Relaxed structures: Cs3Au2I

One point defect at a time was put into Cs3Au2I: I vacancy; Cs vacancy (next to 4 Au, 6 Cs and 4 I); Au vacancy. The perfect cell has 24 atoms. Its lattice was held, and the atoms relaxed.

A neutral I vacancy in Cs3Au2I (P4/mmm), 24-atom cell, spin-polarized, relaxed in r2SCAN (VASP) (doubtful: the result may have an error that comes from the set-up or the analysis):
{"group": "I4/mmm", "cell": {"a": 8.826, "c": 26.275}, "sites": [["Au", "4e", 0, 0, 0.1734], ["Au", "4e", 0, 0, 0.3354], ["Au", "8g", 0, 0.5, 0.1717], ["Cs", "8f", 0.25, 0.25, 0.25], ["Cs", "16m", 0.2436, 0.2436, 0.0931], ["I", "2a", 0, 0, 0], ["I", "4c", 0, 0.5, 0]]}

A neutral I vacancy in Cs3Au2I (P4/mmm), 24-atom cell, spin-polarized, relaxed in PBEsol (VASP) (doubtful: the result may have an error that comes from the set-up or the analysis):
{"group": "I4/mmm", "cell": {"a": 8.625, "c": 25.546}, "sites": [["Au", "4e", 0, 0, 0.1746], ["Au", "4e", 0, 0, 0.3333], ["Au", "8g", 0, 0.5, 0.1733], ["Cs", "8f", 0.25, 0.25, 0.25], ["Cs", "16m", 0.2435, 0.2435, 0.0939], ["I", "2a", 0, 0, 0], ["I", "4c", 0, 0.5, 0]]}

A neutral Cs vacancy (next to 4 Au, 6 Cs and 4 I) in Cs3Au2I (P4/mmm), 24-atom cell, relaxed in r2SCAN (VASP) (doubtful: the result may have an error that comes from the set-up or the analysis):
{"group": "I4mm", "cell": {"a": 8.826, "c": 26.275}, "sites": [["Au", "8c", 0.1663, 0.1663, 0.5694], ["Au", "8c", 0.1688, 0.1688, 0.9323], ["Cs", "2a", 0, 0, 0.0472], ["Cs", "2a", 0, 0, 0.3208], ["Cs", "2a", 0, 0, 0.4642], ["Cs", "2a", 0, 0, 0.6761], ["Cs", "2a", 0, 0, 0.8257], ["Cs", "4b", 0, 0.5, 0.0002], ["Cs", "4b", 0, 0.5, 0.1585], ["Cs", "4b", 0, 0.5, 0.3428], ["I", "8c", 0.2452, 0.2452, 0.2492]]}

A neutral Cs vacancy (next to 4 Au, 6 Cs and 4 I) in Cs3Au2I (P4/mmm), 24-atom cell, relaxed in PBEsol (VASP) (doubtful: the result may have an error that comes from the set-up or the analysis):
{"group": "I4mm", "cell": {"a": 8.625, "c": 25.546}, "sites": [["Au", "8c", 0.1669, 0.1669, 0.9357], ["Au", "8c", 0.168, 0.168, 0.5668], ["Cs", "2a", 0, 0, 0.0518], ["Cs", "2a", 0, 0, 0.3198], ["Cs", "2a", 0, 0, 0.4623], ["Cs", "2a", 0, 0, 0.6745], ["Cs", "2a", 0, 0, 0.8262], ["Cs", "4b", 0, 0.5, 0.0008], ["Cs", "4b", 0, 0.5, 0.1572], ["Cs", "4b", 0, 0.5, 0.3431], ["I", "8c", 0.2455, 0.2455, 0.2484]]}

A neutral Au vacancy in Cs3Au2I (P4/mmm), 24-atom cell, spin-polarized, relaxed in r2SCAN (VASP) (doubtful: the result may have an error that comes from the set-up or the analysis):
{"group": "I4mm", "cell": {"a": 8.826, "c": 26.275}, "sites": [["Au", "2a", 0, 0, 0.1733], ["Au", "2a", 0, 0, 0.6709], ["Au", "2a", 0, 0, 0.8284], ["Au", "4b", 0, 0.5, 0.1716], ["Au", "4b", 0, 0.5, 0.3286], ["Cs", "8c", 0.244, 0.244, 0.9116], ["Cs", "8c", 0.2456, 0.2456, 0.7484], ["Cs", "8c", 0.2495, 0.2495, 0.5902], ["I", "2a", 0, 0, 0.0016], ["I", "2a", 0, 0, 0.4966], ["I", "4b", 0, 0.5, 0.0003]]}

A neutral Au vacancy in Cs3Au2I (P4/mmm), 24-atom cell, spin-polarized, relaxed in PBEsol (VASP) (doubtful: the result may have an error that comes from the set-up or the analysis):
{"group": "I4mm", "cell": {"a": 8.625, "c": 25.546}, "sites": [["Au", "2a", 0, 0, 0.1732], ["Au", "2a", 0, 0, 0.6728], ["Au", "2a", 0, 0, 0.8263], ["Au", "4b", 0, 0.5, 0.1734], ["Au", "4b", 0, 0.5, 0.3273], ["Cs", "8c", 0.2424, 0.2424, 0.9112], ["Cs", "8c", 0.2463, 0.2463, 0.7483], ["Cs", "8c", 0.2488, 0.2488, 0.5909], ["I", "2a", 0, 0, 0.0019], ["I", "2a", 0, 0, 0.4954], ["I", "4b", 0, 0.5, 0.0002]]}
